Relaxed structures: TiCu2

Films of TiCu2 with (100) faces were cut to different thicknesses. Each has the bulk's composition, and bare surfaces. The in-plane lattice was held at the bulk's, and all atoms relaxed.

TiCu2 (Cmcm), relaxed in r2SCAN+D3(BJ)-ATM:
{"group": "Cmcm", "cell": {"a": 7.883, "b": 4.51, "c": 4.356}, "sites": [["Cu", "8g", 0.1731, 0.3098, 0.25], ["Ti", "4c", 0, 0.2114, 0.75]]}

The (100) surface of TiCu2 (Cmcm), 3.9 Å film, relaxed in r2SCAN:
6
Lattice="4.3757 0 0 0 4.5241 0 0 0 15.7135" pbc="T T F"
Cu 3.282 1.131 6.512
Cu 1.094 3.393 6.512
Ti 1.094 1.131 7.857
Ti 3.282 3.393 7.857
Cu 3.282 1.131 9.202
Cu 1.094 3.393 9.202

The (100) surface of TiCu2 (Cmcm), 3.9 Å film, relaxed in PBEsol:
6
Lattice="4.3477 0 0 0 4.5103 0 0 0 15.7135" pbc="T T F"
Cu 3.261 1.128 6.521
Cu 1.087 3.382 6.521
Ti 1.087 1.127 7.857
Ti 3.261 3.383 7.857
Cu 3.261 1.128 9.193
Cu 1.087 3.382 9.193

The (100) surface of TiCu2 (Cmcm), 3.9 Å film, relaxed in r2SCAN+D3(BJ)-ATM:
6
Lattice="4.3558 0 0 0 4.5078 0 0 0 15.7135" pbc="T T F"
Cu 3.267 1.127 6.506
Cu 1.089 3.381 6.506
Ti 1.089 1.127 7.857
Ti 3.267 3.381 7.857
Cu 3.267 1.127 9.207
Cu 1.089 3.381 9.207

The (100) surface of TiCu2 (Cmcm), 7.9 Å film, relaxed in r2SCAN:
12
Lattice="4.3757 0 0 0 4.5241 0 0 0 19.6423" pbc="T T F"
Cu 3.282 0.995 6.453
Cu 1.094 3.529 6.453
Ti 1.094 1.213 7.783
Ti 3.282 3.311 7.783
Cu 3.282 0.913 9.217
Cu 1.094 3.612 9.217
Cu 1.094 1.349 10.425
Cu 3.282 3.175 10.425
Ti 3.282 1.049 11.859
Ti 1.094 3.475 11.859
Cu 1.094 1.267 13.189
Cu 3.282 3.257 13.189

The (100) surface of TiCu2 (Cmcm), 7.9 Å film, relaxed in PBEsol:
12
Lattice="4.3477 0 0 0 4.5103 0 0 0 19.6423" pbc="T T F"
Cu 3.261 0.97 6.479
Cu 1.087 3.54 6.479
Ti 1.087 1.226 7.8
Ti 3.261 3.285 7.8
Cu 3.261 0.89 9.222
Cu 1.087 3.62 9.222
Cu 1.087 1.365 10.421
Cu 3.261 3.145 10.421
Ti 3.261 1.029 11.842
Ti 1.087 3.481 11.842
Cu 1.087 1.285 13.163
Cu 3.261 3.225 13.163

The (100) surface of TiCu2 (Cmcm), 7.9 Å film, relaxed in r2SCAN+D3(BJ)-ATM:
12
Lattice="4.3558 0 0 0 4.5078 0 0 0 19.6423" pbc="T T F"
Cu 3.267 0.994 6.453
Cu 1.089 3.514 6.453
Ti 1.089 1.21 7.789
Ti 3.267 3.298 7.789
Cu 3.267 0.906 9.221
Cu 1.089 3.602 9.221
Cu 1.089 1.348 10.421
Cu 3.267 3.16 10.421
Ti 3.267 1.044 11.854
Ti 1.089 3.464 11.854
Cu 1.089 1.26 13.189
Cu 3.267 3.248 13.189

The (100) surface of TiCu2 (Cmcm), 11.8 Å film, relaxed in r2SCAN:
18
Lattice="4.3757 0 0 0 4.5241 0 0 0 23.571" pbc="T T F"
Cu 3.282 1 6.43
Cu 1.094 3.524 6.43
Ti 1.094 1.22 7.754
Ti 3.282 3.304 7.754
Cu 3.282 0.91 9.19
Cu 1.094 3.614 9.19
Cu 1.094 1.373 10.404
Cu 3.282 3.151 10.404
Ti 3.282 0.988 11.786
Ti 1.094 3.536 11.786
Cu 1.094 1.373 13.167
Cu 3.282 3.151 13.167
Cu 3.282 0.91 14.381
Cu 1.094 3.614 14.381
Ti 1.094 1.22 15.817
Ti 3.282 3.304 15.817
Cu 3.282 1 17.141
Cu 1.094 3.524 17.141

The (100) surface of TiCu2 (Cmcm), 11.8 Å film, relaxed in PBEsol:
18
Lattice="4.3477 0 0 0 4.5103 0 0 0 23.571" pbc="T T F"
Cu 3.261 0.971 6.468
Cu 1.087 3.539 6.468
Ti 1.087 1.234 7.788
Ti 3.261 3.276 7.788
Cu 3.261 0.887 9.211
Cu 1.087 3.623 9.211
Cu 1.087 1.388 10.418
Cu 3.261 3.123 10.418
Ti 3.261 0.968 11.786
Ti 1.087 3.542 11.786
Cu 1.087 1.388 13.153
Cu 3.261 3.123 13.153
Cu 3.261 0.887 14.36
Cu 1.087 3.623 14.36
Ti 1.087 1.234 15.783
Ti 3.261 3.276 15.783
Cu 3.261 0.971 17.103
Cu 1.087 3.539 17.103

The (100) surface of TiCu2 (Cmcm), 11.8 Å film, relaxed in r2SCAN+D3(BJ)-ATM:
18
Lattice="4.3558 0 0 0 4.5078 0 0 0 23.571" pbc="T T F"
Cu 3.267 0.999 6.436
Cu 1.089 3.509 6.436
Ti 1.089 1.218 7.768
Ti 3.267 3.29 7.768
Cu 3.267 0.902 9.202
Cu 1.089 3.606 9.202
Cu 1.089 1.374 10.409
Cu 3.267 3.134 10.409
Ti 3.267 0.98 11.786
Ti 1.089 3.528 11.786
Cu 1.089 1.374 13.162
Cu 3.267 3.134 13.162
Cu 3.267 0.902 14.369
Cu 1.089 3.606 14.369
Ti 1.089 1.218 15.803
Ti 3.267 3.29 15.803
Cu 3.267 0.999 17.135
Cu 1.089 3.509 17.135

The (100) surface of TiCu2 (Cmcm), 15.7 Å film, relaxed in r2SCAN:
24
Lattice="4.3757 0 0 0 4.5241 0 0 0 27.4998" pbc="T T F"
Cu 3.282 0.988 6.407
Cu 1.094 3.536 6.407
Ti 1.094 1.225 7.736
Ti 3.282 3.299 7.736
Cu 3.282 0.901 9.172
Cu 1.094 3.623 9.172
Cu 1.094 1.384 10.382
Cu 3.282 3.14 10.382
Ti 3.282 0.977 11.761
Ti 1.094 3.547 11.761
Cu 1.094 1.383 13.139
Cu 3.282 3.141 13.139
Cu 3.282 0.879 14.361
Cu 1.094 3.645 14.361
Ti 1.094 1.285 15.738
Ti 3.282 3.24 15.738
Cu 3.282 0.878 17.118
Cu 1.094 3.646 17.118
Cu 1.094 1.361 18.328
Cu 3.282 3.163 18.328
Ti 3.282 1.037 19.763
Ti 1.094 3.487 19.763
Cu 1.094 1.274 21.093
Cu 3.282 3.25 21.093

The (100) surface of TiCu2 (Cmcm), 15.7 Å film, relaxed in PBEsol:
24
Lattice="4.3477 0 0 0 4.5103 0 0 0 27.4998" pbc="T T F"
Cu 3.261 0.96 6.463
Cu 1.087 3.551 6.463
Ti 1.087 1.239 7.787
Ti 3.261 3.271 7.787
Cu 3.261 0.88 9.208
Cu 1.087 3.63 9.208
Cu 1.087 1.395 10.411
Cu 3.261 3.115 10.411
Ti 3.261 0.959 11.777
Ti 1.087 3.551 11.777
Cu 1.087 1.393 13.14
Cu 3.261 3.117 13.14
Cu 3.261 0.862 14.36
Cu 1.087 3.648 14.36
Ti 1.087 1.296 15.722
Ti 3.261 3.214 15.722
Cu 3.261 0.86 17.089
Cu 1.087 3.651 17.089
Cu 1.087 1.375 18.291
Cu 3.261 3.135 18.291
Ti 3.261 1.016 19.713
Ti 1.087 3.495 19.713
Cu 1.087 1.296 21.036
Cu 3.261 3.215 21.036

The (100) surface of TiCu2 (Cmcm), 15.7 Å film, relaxed in r2SCAN+D3(BJ)-ATM:
24
Lattice="4.3558 0 0 0 4.5078 0 0 0 27.4998" pbc="T T F"
Cu 3.267 0.986 6.422
Cu 1.089 3.521 6.422
Ti 1.089 1.222 7.759
Ti 3.267 3.286 7.759
Cu 3.267 0.894 9.192
Cu 1.089 3.614 9.192
Cu 1.089 1.383 10.396
Cu 3.267 3.125 10.396
Ti 3.267 0.97 11.77
Ti 1.089 3.538 11.77
Cu 1.089 1.383 13.142
Cu 3.267 3.125 13.142
Cu 3.267 0.871 14.358
Cu 1.089 3.637 14.358
Ti 1.089 1.284 15.73
Ti 3.267 3.224 15.73
Cu 3.267 0.871 17.104
Cu 1.089 3.637 17.104
Cu 1.089 1.36 18.308
Cu 3.267 3.148 18.308
Ti 3.267 1.032 19.741
Ti 1.089 3.476 19.741
Cu 1.089 1.268 21.078
Cu 3.267 3.24 21.078
